ZrTiN2Cl2 (Pmm2)

The starting structure is that of TiNBr (Pmmn), with Br replaced by Cl and half of the Ti replaced by Zr in one ordered arrangement.

We optimised the atoms and lattice with plane-wave PBE+D3(BJ) in VASP, keeping the symmetry. We then ran the hybrid B3LYP (VASP) on the result. For comparison we relaxed it with the machine-learned potential PET-OMAD-S+D3(BJ).

Computing times, on virtual CPUs of a shared server
Method | k-points | One run
PBE+D3(BJ) (VASP) | 8×7×3 | 94 s on 1 CPU
r2SCAN+rVV10 (VASP) | 8×7×3 | 2.4 min on 2 CPUs
B3LYP (VASP) | 4×4×2 | 2.2 min on 8 CPUs
PET-OMAD-S+D3(BJ) | n/a | under 1 s on 1 CPU
One run is the wall time to compute the 6-atom cell from scratch, at fixed geometry with those k-points, plus any analysis of its bands, orbitals and charges, which differs between methods.

Property | PBE+D3(BJ) | B3LYP | PET-OMAD-S+D3(BJ)
Band gap (eV) | 1.01 | 2.44 | n/a
Formation energy (eV/atom) | −1.721 | n/a | −1.785
Volume per atom (Å³) | 18.04 | n/a | 17.01
Bulk modulus (GPa) | n/a | n/a | 53
Highest TO phonon at Γ (cm⁻¹) | 681 | n/a | 692

In PBE+D3(BJ) the gap is direct; the valence edge is mainly N p; the conduction edge is mainly Ti d.

At 0 K, PBE+D3(BJ) finds no imaginary vibration at the zone centre, though PET-OMAD-S+D3(BJ) finds it unstable, with imaginary vibration in a supercell of 48 atoms (down to 48i cm⁻¹).

The crystal is orthorhombic (Pmm2). Its primitive cell in JSON:
{"lattice_angstrom": [[3.3942, 0.0, 0.0], [0.0, 4.0261, 0.0], [0.0, 0.0, 7.9213]], "species": ["N", "N", "Cl", "Cl", "Ti", "Zr"], "fractional": [[0.0, 0.0, 0.9455], [0.5, 0.5, 0.0329], [0.5, 0.5, 0.6663], [0.0, 0.0, 0.3528], [0.0, 0.5, 0.895], [0.5, 0.0, 0.1074]]}

Zr has 2 Cl at 2.58 and 4 N at 2.10 to 2.13 Å; Ti has 2 Cl at 2.48 and 4 N at 2.02 to 2.05 Å.